Relaxed structures: SnNb2O6

In SnNb2O6, every Nb atom was replaced by V, Sb or Ta. Each began in the structure of SnNb2O6, and the atoms and the lattice relaxed within its symmetry.

SnNb2O6 (C2/c), relaxed in HISS+SOC (our DFT code):
{"group": "C2/c", "cell": {"a": 17.073, "b": 4.853, "c": 5.551, "beta": 91.36}, "sites": [["Nb", "8f", 0.17, 0.2419, 0.6726], ["O", "8f", 0.0735, 0.0802, 0.5954], ["O", "8f", 0.1439, 0.4619, 0.9235], ["O", "8f", 0.2192, 0.0591, 0.3528], ["Sn", "4e", 0, 0.2267, 0.25]]}

SnV2O6 (C2/c), relaxed in r2SCAN (our DFT code):
{"group": "C2/c", "cell": {"a": 16.204, "b": 4.624, "c": 5.463, "beta": 93.1}, "sites": [["O", "8f", 0.0762, 0.0856, 0.5927], ["O", "8f", 0.1431, 0.4598, 0.9064], ["O", "8f", 0.2199, 0.05, 0.35], ["Sn", "4e", 0, 0.2393, 0.25], ["V", "8f", 0.1726, 0.2401, 0.6866]]}

SnV2O6 (C2/c), relaxed in HSE06 (our DFT code):
{"group": "C2/c", "cell": {"a": 16.165, "b": 4.625, "c": 5.513, "beta": 93.01}, "sites": [["O", "8f", 0.0774, 0.09, 0.5962], ["O", "8f", 0.1445, 0.4547, 0.9065], ["O", "8f", 0.22, 0.0489, 0.3497], ["Sn", "4e", 0, 0.2376, 0.25], ["V", "8f", 0.173, 0.2385, 0.6922]]}

SnV2O6 (C2/c), relaxed in HISS+SOC (our DFT code):
{"group": "C2/c", "cell": {"a": 16.098, "b": 4.608, "c": 5.453, "beta": 92.61}, "sites": [["O", "8f", 0.0774, 0.0893, 0.5967], ["O", "8f", 0.1452, 0.4505, 0.9077], ["O", "8f", 0.2196, 0.0526, 0.3503], ["Sn", "4e", 0, 0.2371, 0.25], ["V", "8f", 0.173, 0.2358, 0.6923]]}

SnSb2O6 (C2/c), relaxed in PBEsol (our DFT code):
{"group": "C2/c", "cell": {"a": 17.165, "b": 4.872, "c": 5.53, "beta": 90.84}, "sites": [["O", "8f", 0.0714, 0.0819, 0.5871], ["O", "8f", 0.1371, 0.4317, 0.9506], ["O", "8f", 0.219, 0.0734, 0.3522], ["Sb", "8f", 0.1693, 0.2554, 0.6549], ["Sn", "4e", 0, 0.2359, 0.25]]}

SnSb2O6 (C2/c), relaxed in HSE06 (our DFT code):
{"group": "C2/c", "cell": {"a": 17.186, "b": 4.841, "c": 5.52, "beta": 90.9}, "sites": [["O", "8f", 0.0731, 0.0821, 0.5908], ["O", "8f", 0.1409, 0.4352, 0.9452], ["O", "8f", 0.2193, 0.0725, 0.3529], ["Sb", "8f", 0.1702, 0.255, 0.6528], ["Sn", "4e", 0, 0.2319, 0.25]]}

SnSb2O6 (C2/c), relaxed in HISS+SOC (our DFT code):
{"group": "C2/c", "cell": {"a": 17.085, "b": 4.794, "c": 5.468, "beta": 90.75}, "sites": [["O", "8f", 0.0733, 0.0802, 0.5915], ["O", "8f", 0.1427, 0.4349, 0.947], ["O", "8f", 0.2191, 0.0729, 0.3525], ["Sb", "8f", 0.1702, 0.253, 0.6538], ["Sn", "4e", 0, 0.2329, 0.25]]}

SnSb2O6 (C2/c), relaxed in LDA (SIESTA):
{"group": "C2/c", "cell": {"a": 17.02, "b": 4.918, "c": 5.435, "beta": 90.76}, "sites": [["O", "8f", 0.0689, 0.0834, 0.9191], ["O", "8f", 0.1329, 0.4143, 0.5176], ["O", "8f", 0.2182, 0.0834, 0.1515], ["Sb", "8f", 0.1673, 0.2537, 0.8322], ["Sn", "4e", 0, 0.2478, 0.25]]}

SnTa2O6 (C2/c), relaxed in HISS+SOC (our DFT code):
{"group": "C2/c", "cell": {"a": 17.183, "b": 4.846, "c": 5.533, "beta": 91.27}, "sites": [["O", "8f", 0.0733, 0.0794, 0.5962], ["O", "8f", 0.1445, 0.4601, 0.9273], ["O", "8f", 0.2189, 0.0612, 0.3534], ["Sn", "4e", 0, 0.227, 0.25], ["Ta", "8f", 0.1698, 0.2446, 0.6621]]}

SnV2O6 (C2/c), held on the lattice of SnNb2O6, relaxed in PBEsol (our DFT code):
{"group": "C2/c", "cell": {"a": 17.116, "b": 4.87, "c": 5.566, "beta": 91.5}, "sites": [["O", "8f", 0.0804, 0.1019, 0.6053], ["O", "8f", 0.1519, 0.4474, 0.9097], ["O", "8f", 0.2185, 0.0503, 0.3474], ["Sn", "4e", 0, 0.2038, 0.25], ["V", "8f", 0.1752, 0.2318, 0.6944]]}

SnV2O6 (C2/c), held on the lattice of SnNb2O6, relaxed in HSE06 (our DFT code):
{"group": "C2/c", "cell": {"a": 17.152, "b": 4.873, "c": 5.592, "beta": 91.7}, "sites": [["O", "8f", 0.0807, 0.084, 0.5986], ["O", "8f", 0.1522, 0.4235, 0.8862], ["O", "8f", 0.217, 0.0704, 0.3551], ["Sn", "4e", 0, 0.21, 0.25], ["V", "8f", 0.1751, 0.1999, 0.6914]]}

SnV2O6 (C2/c), held on the lattice of SnNb2O6, relaxed in HISS+SOC (our DFT code):
{"group": "C2/c", "cell": {"a": 17.074, "b": 4.853, "c": 5.551, "beta": 91.35}, "sites": [["O", "8f", 0.0806, 0.0822, 0.5997], ["O", "8f", 0.1523, 0.4201, 0.8855], ["O", "8f", 0.217, 0.0729, 0.3557], ["Sn", "4e", 0, 0.2108, 0.25], ["V", "8f", 0.175, 0.1976, 0.6916]]}
